Relaxed structures: IrNiCu2Ag3

In IrNiCu2Ag3, every Cu atom was replaced by Fe, Ru or Pt. Each began in the structure of IrNiCu2Ag3, and the atoms and the lattice relaxed within its symmetry.

IrNiCu2Ag3 (Cm), relaxed in r2SCAN:
{"group": "Cm", "cell": {"a": 9.366, "b": 2.697, "c": 7.866, "beta": 90.94}, "sites": [["Ag", "2a", 0.0746, 0.5, 0.282], ["Ag", "2a", 0.2174, 0.5, 0.8393], ["Ag", "2a", 0.3451, 0.5, 0.4541], ["Cu", "2a", 0.0012, 0, 0.987], ["Cu", "2a", 0.1184, 0, 0.5772], ["Ir", "2a", 0.3018, 0, 0.1328], ["Ni", "2a", 0.4416, 0, 0.7276]]}

IrNiFe2Ag3 (Cm), spin-polarized, relaxed in PBEsol:
{"group": "Cm", "cell": {"a": 11.753, "b": 2.699, "c": 6.718, "beta": 112.6}, "sites": [["Ag", "2a", 0.1464, 0, 0.4434], ["Ag", "2a", 0.2892, 0, 0.8613], ["Ag", "2a", 0.4267, 0, 0.2863], ["Fe", "2a", 0.0088, 0, 0.9718], ["Fe", "2a", 0.3702, 0.5, 0.5859], ["Ir", "2a", 0.1992, 0.5, 0.1349], ["Ni", "2a", 0.0594, 0.5, 0.7163]]}

IrNiFe2Ag3 (Cm), spin-polarized, relaxed in HSE06:
{"group": "Cm", "cell": {"a": 11.737, "b": 2.841, "c": 6.899, "beta": 112.13}, "sites": [["Ag", "2a", 0.1464, 0, 0.4422], ["Ag", "2a", 0.287, 0, 0.8624], ["Ag", "2a", 0.4252, 0, 0.2835], ["Fe", "2a", 0.0126, 0, 0.9773], ["Fe", "2a", 0.3687, 0.5, 0.583], ["Ir", "2a", 0.1973, 0.5, 0.1343], ["Ni", "2a", 0.0628, 0.5, 0.7173]]}

IrNiAg3Ru2 (Cm), spin-polarized, relaxed in PBEsol:
{"group": "Cm", "cell": {"a": 8.973, "b": 2.692, "c": 8.431, "beta": 94.9}, "sites": [["Ag", "2a", 0.0728, 0.5, 0.2891], ["Ag", "2a", 0.2195, 0.5, 0.8445], ["Ag", "2a", 0.3497, 0.5, 0.4373], ["Ir", "2a", 0.289, 0, 0.1196], ["Ni", "2a", 0.4395, 0, 0.722], ["Ru", "2a", 0.0007, 0, 0.0037], ["Ru", "2a", 0.1287, 0, 0.5838]]}

IrNiAg3Ru2 (Cm), spin-polarized, relaxed in HSE06:
{"group": "Cm", "cell": {"a": 8.806, "b": 2.73, "c": 9.042, "beta": 95.73}, "sites": [["Ag", "2a", 0.0759, 0.5, 0.2889], ["Ag", "2a", 0.2124, 0.5, 0.8486], ["Ag", "2a", 0.3569, 0.5, 0.4328], ["Ir", "2a", 0.2849, 0, 0.1149], ["Ni", "2a", 0.4286, 0, 0.7121], ["Ru", "2a", 0.0004, 0, 0.0183], ["Ru", "2a", 0.1408, 0, 0.5844]]}

IrNiAg3Pt2 (Cm), spin-polarized, relaxed in PBEsol:
{"group": "Cm", "cell": {"a": 9.133, "b": 2.734, "c": 8.407, "beta": 94.71}, "sites": [["Ag", "2a", 0.0731, 0.5, 0.2876], ["Ag", "2a", 0.2206, 0.5, 0.8481], ["Ag", "2a", 0.3504, 0.5, 0.4362], ["Ir", "2a", 0.2893, 0, 0.1289], ["Ni", "2a", 0.4367, 0, 0.7204], ["Pt", "2a", 0.1299, 0, 0.5809], ["Pt", "2a", 0.5, 0.5, 0.998]]}

IrNiAg3Pt2 (Cm), spin-polarized, relaxed in HSE06 (doubtful):
{"group": "Cm", "cell": {"a": 9.285, "b": 2.773, "c": 8.534, "beta": 94.44}, "sites": [["Ag", "2a", 0.0724, 0.5, 0.2862], ["Ag", "2a", 0.2217, 0.5, 0.8486], ["Ag", "2a", 0.3477, 0.5, 0.4316], ["Ir", "2a", 0.2897, 0, 0.1277], ["Ni", "2a", 0.4417, 0, 0.7266], ["Pt", "2a", 0.0011, 0, 0.0002], ["Pt", "2a", 0.1258, 0, 0.5791]]}

IrNiAg3Pt2 (Cm), held on the lattice of IrNiCu2Ag3, spin-polarized, relaxed in r2SCAN:
{"group": "Cm", "cell": {"a": 9.365, "b": 2.697, "c": 7.868, "beta": 90.96}, "sites": [["Ag", "2a", 0.0719, 0.5, 0.2837], ["Ag", "2a", 0.2252, 0.5, 0.8478], ["Ag", "2a", 0.3494, 0.5, 0.4421], ["Ir", "2a", 0.2936, 0, 0.1368], ["Ni", "2a", 0.4364, 0, 0.7211], ["Pt", "2a", 0.1241, 0, 0.5789], ["Pt", "2a", 0.4994, 0.5, 0.9896]]}

IrNiAg3Pt2 (Cm), held on the lattice of IrNiCu2Ag3, spin-polarized, relaxed in PBEsol:
{"group": "Cm", "cell": {"a": 9.183, "b": 2.684, "c": 7.884, "beta": 92.13}, "sites": [["Ag", "2a", 0.0716, 0.5, 0.285], ["Ag", "2a", 0.2246, 0.5, 0.8483], ["Ag", "2a", 0.3498, 0.5, 0.4407], ["Ir", "2a", 0.2922, 0, 0.136], ["Ni", "2a", 0.4346, 0, 0.7197], ["Pt", "2a", 0.001, 0, 0.991], ["Pt", "2a", 0.1263, 0, 0.5792]]}
